Co6Mn (P-3m1)

Co6Mn was built from Co6Pd (P-3m1; itself made from Co by substitution) by replacing Pd by Mn. The last PBEsol run on this cell left a force of 0.08 eV/Å, so it isn't at rest in the electronic state that this run found.

We optimised the atoms and lattice with plane-wave PBEsol in VASP, keeping the symmetry. For comparison we relaxed it with the machine-learned potential PET-OMat-S.

Computing times, on virtual CPUs of a shared server
Method | k-points | One run
PBEsol (VASP) | 16×16×1 | 6 min on 16 CPUs
PET-OMat-S | n/a | under 1 s on 1 CPU
One run is the wall time to compute the 14-atom cell from scratch, at fixed geometry with those k-points, plus any analysis of its bands, orbitals and charges, which differs between methods.

The density of states is a broadened average over interpolated bands, and can be 20% or more from the value at the Fermi level itself. The formation energy's elemental references include antiferromagnetic fcc Mn. The spins were started parallel, and another order may lie lower.

The crystal is trigonal (P-3m1). Its primitive cell in extended XYZ format, in Å:
14
Lattice="-1.2244 2.1207 0 -1.2244 -2.1207 0 0 0 27.5065" pbc="T T T"
Co -1.224 -0.707 22.669
Co -1.224 -0.707 26.505
Co -1.224 0.707 1.002
Co -1.224 0.707 4.837
Co -1.224 -0.707 6.826
Co -1.224 0.707 8.795
Co -1.224 -0.707 10.781
Co -1.224 0.707 12.762
Co -1.224 -0.707 14.744
Co -1.224 0.707 16.725
Co -1.224 -0.707 18.711
Co -1.224 0.707 20.681
Mn -1.224 0.707 24.587
Mn -1.224 -0.707 2.919

Property | Method and value
Formation energy (eV/atom) | PBEsol gives 0.006, PET-OMat-S gives 0.024
Spin moment per atom (μB) | PBEsol gives 1.02
Volume per atom (Å³) | PBEsol gives 10.20, PET-OMat-S gives 10.66
Bulk modulus (GPa) | PET-OMat-S gives 90
Density of states within 0.4 eV of E_F (states/eV per atom) | PBEsol gives 1.21

It has no band gap in PBEsol, and the states at the Fermi level are mainly Co d.

At 0 K, PET-OMat-S finds no imaginary vibration at the zone centre.